Computed properties of VWTaO6 (P42nm)

This crystal was built from VTiTaO6 (P42nm) by replacing Ti by Ru, then replacing Ru by W.

We optimised the atoms and lattice with plane-wave r2SCAN in our DFT code, keeping the symmetry. For comparison we relaxed it with PBEsol (our DFT code) and the machine-learned potential PET-OMat-S.

Computing times, on virtual CPUs of a shared Intel Xeon server
Method | k-points | One run
r2SCAN (our DFT code) | 7×7×4 | 3 min on 4 CPUs
r2SCAN (VASP) | 7×7×4 | not given
PBEsol (our DFT code) | 7×7×4 | 2.4 min on 2 CPUs
HLE17 (VASP) | 7×7×4 | not given
r2SCAN (our DFT code, second run) | 7×7×4 | 5.7 min on 1 CPU
HSE06 (our DFT code) | 7×7×4 | 3 min on 16 CPUs
PET-OMat-S | n/a | under 1 s on 1 CPU
PBEsol+DMFT (w2dynamics) | 8×8×4 | not given
One run is the wall time to compute the 18-atom cell from scratch, at fixed geometry with those k-points, plus any analysis of its bands, orbitals and charges, which differs between methods. DMFT's k-points and times are for primitive cells, which can have fewer atoms, and one run covers its bands and all the iterations of its loop.

r2SCAN tends to overstate a metal's moments. r2SCAN often misses the gap of magnetic compounds like this one. Bulk VWTaO6 was computed with parallel spins. At its relaxed geometry under PBEsol, one antiparallel start ends about 75 meV per magnetic atom lower, so the moment, gap and stability given are not the ground state's. That test may not hold for r2SCAN, which finds much larger moments.

The crystal is tetragonal (P42nm). Its primitive cell in extended XYZ format, in Å:
18
Lattice="4.7581 0 0 0 4.7581 0 0 0 8.9274" pbc="T T T"
O 0.944 0.944 1.514
O 1.435 3.323 5.978
O 3.814 3.814 1.514
O 3.323 1.435 5.978
O 0.989 0.989 7.53
O 1.39 3.368 3.066
O 3.769 3.769 7.53
O 3.368 1.39 3.066
O 1.002 1.002 4.448
O 1.377 3.381 8.912
O 3.756 3.756 4.448
O 3.381 1.377 8.912
W 0 0 8.922
W 2.379 2.379 4.459
V 0 0 6.011
V 2.379 2.379 1.548
Ta 0 0 2.96
Ta 2.379 2.379 7.424

At 0 K, PET-OMat-S finds no imaginary vibration in a supercell of 72 atoms.

Formation energy (eV/atom): r2SCAN gives −2.585
Spin moment per atom (μB): r2SCAN gives 0.21, PBEsol gives 0.11
Volume per atom (Å³): r2SCAN gives 11.23, PET-OMat-S gives 11.93
Bulk modulus (GPa): PET-OMat-S gives 174

It has no band gap in r2SCAN, and the states at the Fermi level are mainly V d and W d. Dynamical mean-field theory (PBEsol+DMFT in w2dynamics; U = 5.8 eV and J = 0.64 eV on V d; a static U of 8 eV on O p) describes the paramagnet at 600 K. Such results depend on U and J, and some true Mott insulators stay metals. The paramagnet is a metal whose carriers scatter off the localised d electrons of V, so no mass enhancement is given. It has unscreened d moments of up to 2.7 μB.